Relaxed structures: BiIn3Se6

Films of BiIn3Se6 with (010) faces were cut to different thicknesses. Each has the bulk's composition, and bare surfaces. Indices refer to the conventional cell of the ordered crystal (P21/m). The in-plane lattice was held at the bulk's, and all atoms relaxed.

BiIn3Se6 (P21/m), relaxed in PBEsol:
{"group": "P2_1/m", "cell": {"a": 11.092, "b": 4.016, "c": 13.12, "beta": 114.79}, "sites": [["Bi", "2e", 0.0961, 0.25, 0.91], ["In", "2e", 0.1173, 0.75, 0.4667], ["In", "2e", 0.2691, 0.25, 0.284], ["In", "2e", 0.4863, 0.25, 0.8723], ["Se", "2e", 0.0204, 0.25, 0.2608], ["Se", "2e", 0.1497, 0.25, 0.6083], ["Se", "2e", 0.1538, 0.75, 0.0913], ["Se", "2e", 0.335, 0.75, 0.4324], ["Se", "2e", 0.3358, 0.75, 0.9175], ["Se", "2e", 0.4895, 0.25, 0.2525]]}

The (010) surface of BiIn3Se6 (P21/m), 4.1 Å film, relaxed in r2SCAN:
20
Lattice="13.6618 -0.1195 0 -4.8728 10.1825 0 0 0 15.0628" pbc="T T F"
Se 4.467 1.578 5.407
Se -3.775 9.657 6.048
Se 6.18 8.209 6.152
Se 10.177 5.986 6.251
Se 2.62 5.484 6.738
Se 8.777 1.717 6.815
In 3.514 0.022 7.148
In 4.171 3.46 7.128
Bi 0.458 1.971 7.326
In 10.118 3.69 7.394
In -1.329 6.374 7.668
Bi 8.331 8.092 7.737
In 4.618 6.603 7.935
In 5.275 10.041 7.915
Se 0.012 8.346 8.248
Se 6.169 4.579 8.325
Se -1.388 4.077 8.812
Se 2.609 1.855 8.911
Se 12.564 0.406 9.015
Se 4.322 8.485 9.656

The (010) surface of BiIn3Se6 (P21/m), 4.1 Å film, relaxed in PBEsol:
20
Lattice="13.1603 -0.0711 0 -4.659 10.0635 0 0 0 15.0628" pbc="T T F"
Se 4.452 1.536 5.487
Se 5.862 8.21 6.059
Se -3.555 9.559 6.065
Se 9.906 6.042 6.228
Se 8.215 1.808 6.837
Se 2.401 5.309 6.831
In 4.095 3.382 7.218
In -1.166 10.022 7.216
Bi 0.499 1.986 7.388
In 9.57 3.788 7.395
In -1.069 6.205 7.668
Bi 8.003 8.006 7.675
In 9.667 -0.03 7.846
In 4.406 6.61 7.845
Se 6.1 4.684 8.232
Se 0.286 8.184 8.226
Se -1.404 3.95 8.835
Se 12.056 0.434 8.998
Se 2.639 1.782 9.004
Se 4.049 8.456 9.576

The (010) surface of BiIn3Se6 (P21/m), 4.1 Å film, relaxed in r2SCAN+rVV10:
20
Lattice="13.1375 -0.0834 0 -4.6593 10.1352 0 0 0 15.0628" pbc="T T F"
Se 4.445 1.581 5.431
Se -3.591 9.654 6.018
Se 5.872 8.239 6.119
Se 9.881 6.012 6.186
Se 8.275 1.769 6.849
Se 2.406 5.363 6.806
In 3.468 -0.009 7.136
In 4.087 3.417 7.171
Bi 0.431 1.996 7.383
In 9.554 3.794 7.433
In -1.076 6.258 7.63
Bi 8.047 8.056 7.68
In 4.391 6.635 7.892
In 5.01 10.061 7.926
Se 0.203 8.283 8.214
Se 6.072 4.689 8.257
Se 2.606 1.812 8.944
Se -1.403 4.04 8.877
Se 12.07 0.398 9.045
Se 4.033 8.471 9.632

The (010) surface of BiIn3Se6 (P21/m), 6.2 Å film, relaxed in r2SCAN:
30
Lattice="13.6618 -0.1195 0 -4.8728 10.1825 0 0 0 17.1257" pbc="T T F"
Se 9.576 2.222 6.244
Se 4.951 0.959 6.402
Se 3.601 5.36 6.469
Se 9.413 5.793 6.493
Se 6.344 7.95 6.548
Bi 0.366 1.675 6.628
Se -3.279 9.543 6.643
In 5.082 3.402 6.793
In 4.871 10.002 6.868
In -1.88 6.272 7.034
In 3.506 0.357 8.563
Se 12.306 0.609 8.563
Se 1.92 2.805 8.563
In 9.503 3.563 8.563
Se -1.387 4.174 8.563
Se 6.798 4.375 8.563
In 4.673 6.705 8.563
Se -0.421 7.809 8.563
Bi 8.488 8.11 8.563
Se 3.138 9 8.563
In -1.88 6.272 10.092
In 5.082 3.402 10.333
In 4.871 10.002 10.258
Bi 0.366 1.675 10.497
Se -3.279 9.543 10.483
Se 9.413 5.793 10.632
Se 6.344 7.95 10.578
Se 4.951 0.959 10.723
Se 3.601 5.36 10.657
Se 9.576 2.222 10.881

The (010) surface of BiIn3Se6 (P21/m), 6.2 Å film, relaxed in PBEsol:
30
Lattice="13.1603 -0.0711 0 -4.659 10.0635 0 0 0 17.1257" pbc="T T F"
Se 9.249 2.294 6.23
Se 4.873 0.939 6.394
Se 3.34 5.317 6.479
Se 9.062 5.762 6.502
Bi 0.373 1.666 6.636
Se 6.088 7.855 6.554
Se -3.065 9.393 6.66
In 4.844 3.377 6.808
In 4.683 9.952 6.875
In -1.72 6.2 7.037
In 3.453 0.33 8.563
Se 11.826 0.628 8.563
Se 1.925 2.848 8.563
In 9.184 3.566 8.563
Se -1.249 4.081 8.563
Se 6.53 4.423 8.563
In 4.439 6.678 8.563
Se -0.223 7.698 8.563
Bi 8.232 8.01 8.563
Se 2.926 8.981 8.563
In -1.72 6.2 10.088
In 4.844 3.377 10.317
In 4.683 9.952 10.251
Bi 0.373 1.666 10.49
Se -3.065 9.393 10.466
Se 3.34 5.317 10.647
Se 9.062 5.762 10.624
Se 6.088 7.855 10.572
Se 4.873 0.939 10.732
Se 9.249 2.294 10.896

The (010) surface of BiIn3Se6 (P21/m), 6.2 Å film, relaxed in r2SCAN+rVV10:
30
Lattice="13.1375 -0.0834 0 -4.6593 10.1352 0 0 0 17.1257" pbc="T T F"
Se 9.206 2.278 6.236
Se 4.885 0.994 6.392
Se 3.302 5.381 6.459
Se 9.074 5.794 6.488
Se 6.065 7.924 6.54
Bi 0.385 1.635 6.612
Se -3.061 9.445 6.642
In 4.808 3.437 6.78
In 4.651 10.01 6.861
In -1.693 6.226 7.026
In 3.488 0.311 8.563
Se 11.822 0.621 8.563
Se 1.928 2.758 8.563
In 9.15 3.592 8.563
Se -1.24 4.129 8.563
Se 6.482 4.451 8.563
In 4.396 6.718 8.563
Se -0.225 7.737 8.563
Bi 8.198 8.062 8.563
Se 2.917 9.043 8.563
In -1.693 6.226 10.099
In 4.808 3.437 10.346
In 4.651 10.01 10.265
Bi 0.385 1.635 10.514
Se -3.061 9.445 10.483
Se 9.074 5.794 10.638
Se 6.065 7.924 10.585
Se 4.885 0.994 10.734
Se 3.302 5.381 10.667
Se 9.206 2.278 10.889

The (010) surface of BiIn3Se6 (P21/m), 8.3 Å film, relaxed in r2SCAN:
40
Lattice="13.6618 -0.1195 0 -4.8728 10.1825 0 0 0 19.1885" pbc="T T F"
Se 9.877 1.594 5.398
Se 6.587 7.533 5.547
Se 2.991 5.055 6.103
Se 9.924 5.417 6.453
Se 5.473 0.905 6.593
Se -3.163 8.861 6.558
In 5.567 9.62 6.59
Bi 0.733 1.143 6.733
In 4.376 3.152 7.056
In 10.19 2.978 7.475
Bi 8.252 7.504 7.616
Se 3.512 8.845 8.13
In 3.815 6.221 8.241
Se 12.414 0.143 8.33
In -2.127 6.336 8.329
Se 5.989 4.661 8.616
Se 2.414 2 8.707
Se -1.174 3.838 8.657
In 4.355 0.163 8.767
Se -0.188 7.771 9.371
Se 8.977 2.292 9.818
In 4.434 9.9 10.421
Se 9.963 6.225 10.531
Se 6.375 8.063 10.481
Se 2.8 5.402 10.573
In 10.916 3.727 10.859
In 4.974 3.842 10.947
Se -3.625 9.92 10.859
Se 5.277 1.218 11.058
Bi 0.537 2.56 11.573
In -1.401 7.085 11.714
In 4.413 6.911 12.132
Bi 8.056 8.92 12.455
In 3.222 0.443 12.598
Se 11.952 1.203 12.631
Se 3.316 9.158 12.596
Se -1.135 4.646 12.735
Se 5.798 5.008 13.085
Se 2.202 2.53 13.642
Se -1.088 8.469 13.79

The (010) surface of BiIn3Se6 (P21/m), 8.3 Å film, relaxed in PBEsol:
40
Lattice="13.1603 -0.0711 0 -4.659 10.0635 0 0 0 19.1885" pbc="T T F"
Se 9.568 1.631 5.377
Se 6.266 7.415 5.668
Se 2.847 4.957 6.129
Se 9.608 5.443 6.442
Se 5.421 0.902 6.626
Se -2.947 8.765 6.672
In 5.326 9.559 6.655
Bi 0.715 1.171 6.841
In 4.314 3.136 7.105
In 9.803 3.012 7.461
Bi 7.95 7.438 7.728
Se 3.237 8.792 8.131
In 3.676 6.191 8.227
Se 11.912 0.183 8.445
In -1.966 6.292 8.351
Se -1.065 3.762 8.679
Se 5.868 4.693 8.652
In 4.306 0.12 8.786
Se 2.418 2 8.808
Se 0.003 7.637 9.444
Se 8.498 2.355 9.744
Se 6.083 7.992 10.38
In 4.196 9.873 10.403
Se 2.633 5.299 10.537
Se 9.567 6.23 10.51
Se -3.411 9.809 10.744
In 10.467 3.7 10.838
In 4.826 3.802 10.962
Se 5.264 1.2 11.057
Bi 0.551 2.554 11.46
In -1.302 6.98 11.728
In 4.187 6.857 12.083
Bi 7.786 8.822 12.347
In 3.175 0.433 12.534
Se 11.448 1.227 12.517
Se 3.081 9.091 12.563
Se -1.107 4.549 12.747
Se 5.654 5.035 13.06
Se 2.236 2.578 13.521
Se -1.067 8.361 13.811

The (010) surface of BiIn3Se6 (P21/m), 8.3 Å film, relaxed in r2SCAN+rVV10:
40
Lattice="13.1375 -0.0834 0 -4.6593 10.1352 0 0 0 19.1885" pbc="T T F"
Se 9.46 1.652 5.396
Se 6.272 7.54 5.578
Se 2.759 5.044 6.151
Se 9.579 5.456 6.439
Se 5.381 0.967 6.571
Se -2.947 8.884 6.596
In 5.268 9.63 6.623
Bi 0.681 1.198 6.76
In 4.246 3.19 7.054
In 9.767 3.02 7.479
Bi 7.943 7.529 7.641
Se 3.258 8.844 8.187
In 3.607 6.229 8.267
In -1.962 6.303 8.331
Se 11.877 0.203 8.377
Se 5.83 4.729 8.596
In 4.252 0.146 8.714
Se 2.361 2.024 8.738
Se -1.072 3.803 8.687
Se -0.044 7.728 9.389
Se 8.523 2.324 9.8
Se 9.55 6.248 10.502
Se 6.117 8.027 10.45
In 4.226 9.906 10.475
Se 2.648 5.323 10.593
Se -3.399 9.848 10.811
In 10.441 3.748 10.858
In 4.871 3.823 10.921
Se 5.22 1.208 11.002
Bi 0.535 2.523 11.547
In -1.289 7.032 11.709
In 4.232 6.862 12.134
Bi 7.797 8.854 12.429
In 3.21 0.422 12.566
Se 11.426 1.167 12.593
Se 3.097 9.085 12.617
Se -1.101 4.596 12.749
Se 5.719 5.008 13.037
Se 2.206 2.512 13.61
Se -0.982 8.4 13.793
